Relaxed structures: Mg4Pt5Cu

One point defect at a time was put into Mg4Pt5Cu: Mg vacancy (site 1 of 2); Cu-on-Mg antisite (site 1 of 2); B interstitial. The perfect cell has 40 atoms. Its lattice was held, and the atoms relaxed.

Mg4Pt5Cu (P4/mmm), relaxed in PBEsol:
{"group": "P4/mmm", "cell": {"a": 2.929, "c": 17.348}, "sites": [["Cu", "1b", 0, 0, 0.5], ["Mg", "2g", 0, 0, 0.1026], ["Mg", "2g", 0, 0, 0.3081], ["Pt", "1c", 0.5, 0.5, 0], ["Pt", "2h", 0.5, 0.5, 0.2048], ["Pt", "2h", 0.5, 0.5, 0.4095]]}

A neutral Mg vacancy (site 1 of 2) in Mg4Pt5Cu (P4/mmm), 40-atom cell, relaxed in r2SCAN:
{"group": "I4mm", "cell": {"a": 5.902, "c": 34.49}, "sites": [["Cu", "2a", 0, 0, 0.2487], ["Cu", "2a", 0, 0, 0.75], ["Cu", "4b", 0, 0.5, 0.2493], ["Mg", "2a", 0, 0, 0.1542], ["Mg", "2a", 0, 0, 0.3461], ["Mg", "2a", 0, 0, 0.4537], ["Mg", "2a", 0, 0, 0.5513], ["Mg", "2a", 0, 0, 0.6493], ["Mg", "2a", 0, 0, 0.8469], ["Mg", "2a", 0, 0, 0.9485], ["Mg", "4b", 0, 0.5, 0.0513], ["Mg", "4b", 0, 0.5, 0.1522], ["Mg", "4b", 0, 0.5, 0.3465], ["Mg", "4b", 0, 0.5, 0.4506], ["Pt", "8c", 0.2421, 0.2421, 0.0018], ["Pt", "8c", 0.2424, 0.2424, 0.1006], ["Pt", "8c", 0.247, 0.247, 0.7033], ["Pt", "8c", 0.2473, 0.2473, 0.3988], ["Pt", "8c", 0.2495, 0.2495, 0.2955]]}

A neutral Mg vacancy (site 1 of 2) in Mg4Pt5Cu (P4/mmm), 40-atom cell, relaxed in PBEsol:
{"group": "I4mm", "cell": {"a": 5.858, "c": 34.695}, "sites": [["Cu", "2a", 0, 0, 0.2487], ["Cu", "2a", 0, 0, 0.75], ["Cu", "4b", 0, 0.5, 0.2494], ["Mg", "2a", 0, 0, 0.1543], ["Mg", "2a", 0, 0, 0.346], ["Mg", "2a", 0, 0, 0.4535], ["Mg", "2a", 0, 0, 0.5513], ["Mg", "2a", 0, 0, 0.6496], ["Mg", "2a", 0, 0, 0.8467], ["Mg", "2a", 0, 0, 0.9485], ["Mg", "4b", 0, 0.5, 0.0514], ["Mg", "4b", 0, 0.5, 0.1524], ["Mg", "4b", 0, 0.5, 0.3464], ["Mg", "4b", 0, 0.5, 0.4505], ["Pt", "8c", 0.242, 0.242, 0.0018], ["Pt", "8c", 0.2423, 0.2423, 0.1007], ["Pt", "8c", 0.2472, 0.2472, 0.7038], ["Pt", "8c", 0.2474, 0.2474, 0.3987], ["Pt", "8c", 0.2494, 0.2494, 0.2951]]}

A neutral Cu-on-Mg antisite (site 1 of 2) in Mg4Pt5Cu (P4/mmm), 40-atom cell, relaxed in r2SCAN:
{"group": "I4mm", "cell": {"a": 5.902, "c": 34.49}, "sites": [["Cu", "2a", 0, 0, 0.0514], ["Cu", "2a", 0, 0, 0.2495], ["Cu", "2a", 0, 0, 0.75], ["Cu", "4b", 0, 0.5, 0.2497], ["Mg", "2a", 0, 0, 0.1543], ["Mg", "2a", 0, 0, 0.3459], ["Mg", "2a", 0, 0, 0.4511], ["Mg", "2a", 0, 0, 0.5512], ["Mg", "2a", 0, 0, 0.652], ["Mg", "2a", 0, 0, 0.8465], ["Mg", "2a", 0, 0, 0.9483], ["Mg", "4b", 0, 0.5, 0.0513], ["Mg", "4b", 0, 0.5, 0.1532], ["Mg", "4b", 0, 0.5, 0.3462], ["Mg", "4b", 0, 0.5, 0.4496], ["Pt", "8c", 0.2454, 0.2454, 0.001], ["Pt", "8c", 0.2461, 0.2461, 0.1014], ["Pt", "8c", 0.2484, 0.2484, 0.3981], ["Pt", "8c", 0.2486, 0.2486, 0.7039], ["Pt", "8c", 0.2499, 0.2499, 0.2956]]}

A neutral Cu-on-Mg antisite (site 1 of 2) in Mg4Pt5Cu (P4/mmm), 40-atom cell, relaxed in PBEsol:
{"group": "I4mm", "cell": {"a": 5.858, "c": 34.695}, "sites": [["Cu", "2a", 0, 0, 0.0514], ["Cu", "2a", 0, 0, 0.2495], ["Cu", "2a", 0, 0, 0.75], ["Cu", "4b", 0, 0.5, 0.2497], ["Mg", "2a", 0, 0, 0.1544], ["Mg", "2a", 0, 0, 0.3458], ["Mg", "2a", 0, 0, 0.451], ["Mg", "2a", 0, 0, 0.5512], ["Mg", "2a", 0, 0, 0.6521], ["Mg", "2a", 0, 0, 0.8463], ["Mg", "2a", 0, 0, 0.9483], ["Mg", "4b", 0, 0.5, 0.0513], ["Mg", "4b", 0, 0.5, 0.1533], ["Mg", "4b", 0, 0.5, 0.346], ["Mg", "4b", 0, 0.5, 0.4496], ["Pt", "8c", 0.2452, 0.2452, 0.0011], ["Pt", "8c", 0.2458, 0.2458, 0.1014], ["Pt", "8c", 0.2485, 0.2485, 0.3981], ["Pt", "8c", 0.2486, 0.2486, 0.7043], ["Pt", "8c", 0.2499, 0.2499, 0.2951]]}

A neutral B interstitial in Mg4Pt5Cu (P4/mmm), 40-atom cell, relaxed in r2SCAN:
{"group": "Imm2", "cell": {"a": 5.902, "b": 34.49, "c": 5.902}, "sites": [["B", "2a", 0, 0, 0.256], ["Cu", "4c", 0.1909, 0.5, 0.7562], ["Cu", "4c", 0.2338, 0.5, 0.256], ["Mg", "8e", 0.2467, 0.0995, 0.7561], ["Mg", "8e", 0.2474, 0.0977, 0.2561], ["Mg", "8e", 0.2492, 0.3007, 0.2561], ["Mg", "8e", 0.2493, 0.3004, 0.7561], ["Pt", "4d", 0, 0.0446, 0.5071], ["Pt", "4d", 0, 0.0446, 0.005], ["Pt", "4d", 0, 0.1493, 0.5042], ["Pt", "4d", 0, 0.1493, 0.008], ["Pt", "4d", 0, 0.2499, 0.5062], ["Pt", "4d", 0, 0.2499, 0.006], ["Pt", "4d", 0, 0.3511, 0.5083], ["Pt", "4d", 0, 0.3511, 0.0039], ["Pt", "4d", 0, 0.4496, 0.0162], ["Pt", "4d", 0, 0.4496, 0.496]]}

A neutral B interstitial in Mg4Pt5Cu (P4/mmm), 40-atom cell, relaxed in PBEsol:
{"group": "Imm2", "cell": {"a": 5.858, "b": 34.695, "c": 5.858}, "sites": [["B", "2a", 0, 0, 0.2562], ["Cu", "4c", 0.1907, 0.5, 0.756], ["Cu", "4c", 0.2331, 0.5, 0.2561], ["Mg", "8e", 0.2466, 0.0992, 0.7561], ["Mg", "8e", 0.2472, 0.0974, 0.2561], ["Mg", "8e", 0.249, 0.3008, 0.2561], ["Mg", "8e", 0.2491, 0.3004, 0.7561], ["Pt", "4d", 0, 0.0442, 0.5079], ["Pt", "4d", 0, 0.0442, 0.0043], ["Pt", "4d", 0, 0.1492, 0.0081], ["Pt", "4d", 0, 0.1492, 0.5041], ["Pt", "4d", 0, 0.2499, 0.5062], ["Pt", "4d", 0, 0.2499, 0.006], ["Pt", "4d", 0, 0.3513, 0.0038], ["Pt", "4d", 0, 0.3513, 0.5084], ["Pt", "4d", 0, 0.45, 0.4958], ["Pt", "4d", 0, 0.45, 0.0164]]}
